Monoclinic In2Al2N3Sb from first principles

This crystal was built from In2Ga2N3Sb (Pm; itself made from GaN by substitution) by replacing Ga by Al.

How was it computed?
Structure relaxed by r2SCAN in a DFT program. Relaxed separately: the hybrid HSE06, PBEsol and the machine-learned potential PET-OMat-S.

Computing times, on virtual CPUs of a shared Intel Xeon server
Method | k-points | One run
r2SCAN | 7×11×6 | 3.7 min on 1 CPU
PBEsol | 7×11×6 | 97 s on 1 CPU
HSE06 | 6×9×5 | 2.3 min on 4 CPUs
HISS | 6×9×5 | 2.4 min on 4 CPUs
PET-OMat-S | n/a | under 1 s on 1 CPU
One run is the wall time to compute the 8-atom cell from scratch, at fixed geometry with those k-points, plus any analysis of its bands, orbitals and charges, which differs between methods.

HSE06 tends to make a metal's bands too wide and its moments too large, so a GGA is often nearer to measurement. The density of states is a broadened average over interpolated bands, and can be 20% or more from the value at the Fermi level itself.

Where are the atoms?
The crystal is monoclinic, Pm (No. 6), with a = 5.881 Å, b = 3.514 Å, c = 6.437 Å, β = 91.0°. Its sites are N 1b (0.151, 1/2, 0.137), 1b (0.577, 1/2, 0.832), 1a (0.141, 0, 0.688); Al 1b (0.463, 1/2, 0.101), 1a (0.461, 0, 0.724); In 1b (0.977, 1/2, 0.831), 1a (0.096, 0, 0.336); Sb 1a (0.634, 0, 0.351).

What does the calculation predict?
Property | Method and value
Formation energy (eV/atom) | r2SCAN gives −0.347, HSE06 gives −0.231, PBEsol gives −0.253, PET-OMat-S gives −0.259
Volume per atom (Å³) | r2SCAN gives 16.63, HSE06 gives 16.51, PBEsol gives 16.51, PET-OMat-S gives 17.02
Bulk modulus (GPa) | PBEsol gives 102, PET-OMat-S gives 90
Density of states within 0.4 eV of E_F (states/eV per atom) | r2SCAN gives 0.13, HSE06 gives 0.09, PBEsol gives 0.18

It has no band gap in r2SCAN. It has none in HSE06 or HISS either.

What is known of its stability?
At 0 K, r2SCAN finds no imaginary vibration at the zone centre.